Relaxed structures: Li2Be2PAs

In Li2Be2PAs, every As atom was replaced by Sb or Bi. Each began in the structure of Li2Be2PAs, and the atoms and the lattice relaxed within its symmetry.

Li2Be2PAs (P4mm), relaxed in PBEsol (VASP):
{"group": "P4mm", "cell": {"a": 3.649, "c": 6.06}, "sites": [["As", "1a", 0, 0, 0.4318], ["Be", "2c", 0, 0.5, 0.6632], ["Li", "1a", 0, 0, 0.0008], ["Li", "1b", 0.5, 0.5, 0.3019], ["P", "1b", 0.5, 0.5, 0.8762]]}

Li2Be2PAs (P4mm), relaxed in HSE06 (VASP):
{"group": "P4mm", "cell": {"a": 3.657, "c": 6.074}, "sites": [["As", "1a", 0, 0, 0.4336], ["Be", "2c", 0, 0.5, 0.6627], ["Li", "1a", 0, 0, 0.0029], ["Li", "1b", 0.5, 0.5, 0.3006], ["P", "1b", 0.5, 0.5, 0.8745]]}

Li2Be2PAs (P4mm), relaxed in HSEsol (VASP):
{"group": "P4mm", "cell": {"a": 3.642, "c": 6.048}, "sites": [["As", "1a", 0, 0, 0.4333], ["Be", "2c", 0, 0.5, 0.6626], ["Li", "1a", 0, 0, 0.0033], ["Li", "1b", 0.5, 0.5, 0.3003], ["P", "1b", 0.5, 0.5, 0.875]]}

Li2Be2PSb (P4mm), relaxed in PBEsol (VASP):
{"group": "P4mm", "cell": {"a": 3.797, "c": 6.316}, "sites": [["Be", "2c", 0, 0.5, 0.6794], ["Li", "1a", 0, 0, 0.9873], ["Li", "1b", 0.5, 0.5, 0.2856], ["P", "1b", 0.5, 0.5, 0.8777], ["Sb", "1a", 0, 0, 0.4276]]}

Li2Be2PSb (P4mm), relaxed in HSE06 (VASP):
{"group": "P4mm", "cell": {"a": 3.809, "c": 6.338}, "sites": [["Be", "2c", 0, 0.5, 0.6789], ["Li", "1a", 0, 0, 0.989], ["Li", "1b", 0.5, 0.5, 0.2841], ["P", "1b", 0.5, 0.5, 0.8762], ["Sb", "1a", 0, 0, 0.4299]]}

Li2Be2PSb (P4mm), relaxed in HSEsol (VASP):
{"group": "P4mm", "cell": {"a": 3.792, "c": 6.307}, "sites": [["Be", "2c", 0, 0.5, 0.6788], ["Li", "1a", 0, 0, 0.9893], ["Li", "1b", 0.5, 0.5, 0.2845], ["P", "1b", 0.5, 0.5, 0.8766], ["Sb", "1a", 0, 0, 0.4292]]}

Li2Be2PBi (P4mm), relaxed in PBEsol (VASP):
{"group": "P4mm", "cell": {"a": 3.84, "c": 6.403}, "sites": [["Be", "2c", 0, 0.5, 0.6851], ["Bi", "1a", 0, 0, 0.425], ["Li", "1a", 0, 0, 0.9821], ["Li", "1b", 0.5, 0.5, 0.2807], ["P", "1b", 0.5, 0.5, 0.8791]]}

Li2Be2PBi (P4mm), relaxed in HSE06 (VASP):
{"group": "P4mm", "cell": {"a": 3.856, "c": 6.42}, "sites": [["Be", "2c", 0, 0.5, 0.6845], ["Bi", "1a", 0, 0, 0.4271], ["Li", "1a", 0, 0, 0.984], ["Li", "1b", 0.5, 0.5, 0.2794], ["P", "1b", 0.5, 0.5, 0.8776]]}

Li2Be2PBi (P4mm), relaxed in HSEsol (VASP):
{"group": "P4mm", "cell": {"a": 3.837, "c": 6.386}, "sites": [["Be", "2c", 0, 0.5, 0.684], ["Bi", "1a", 0, 0, 0.4263], ["Li", "1a", 0, 0, 0.9848], ["Li", "1b", 0.5, 0.5, 0.2804], ["P", "1b", 0.5, 0.5, 0.8777]]}

Li2Be2PSb (P4mm), held on the lattice of Li2Be2PAs, relaxed in r2SCAN (VASP):
{"group": "P4mm", "cell": {"a": 3.673, "c": 6.095}, "sites": [["Be", "2c", 0, 0.5, 0.6804], ["Li", "1a", 0, 0, 0.9839], ["Li", "1b", 0.5, 0.5, 0.2877], ["P", "1b", 0.5, 0.5, 0.8853], ["Sb", "1a", 0, 0, 0.4196]]}

Li2Be2PSb (P4mm), held on the lattice of Li2Be2PAs, relaxed in PBEsol (VASP):
{"group": "P4mm", "cell": {"a": 3.649, "c": 6.06}, "sites": [["Be", "2c", 0, 0.5, 0.6802], ["Li", "1a", 0, 0, 0.9821], ["Li", "1b", 0.5, 0.5, 0.2907], ["P", "1b", 0.5, 0.5, 0.8873], ["Sb", "1a", 0, 0, 0.4168]]}

Li2Be2PSb (P4mm), held on the lattice of Li2Be2PAs, relaxed in HSE06 (VASP):
{"group": "P4mm", "cell": {"a": 3.657, "c": 6.075}, "sites": [["Be", "2c", 0, 0.5, 0.6798], ["Li", "1a", 0, 0, 0.984], ["Li", "1b", 0.5, 0.5, 0.2887], ["P", "1b", 0.5, 0.5, 0.8856], ["Sb", "1a", 0, 0, 0.4193]]}

Li2Be2PSb (P4mm), held on the lattice of Li2Be2PAs, relaxed in HSEsol (VASP):
{"group": "P4mm", "cell": {"a": 3.642, "c": 6.047}, "sites": [["Be", "2c", 0, 0.5, 0.6796], ["Li", "1a", 0, 0, 0.9841], ["Li", "1b", 0.5, 0.5, 0.2892], ["P", "1b", 0.5, 0.5, 0.8861], ["Sb", "1a", 0, 0, 0.4185]]}
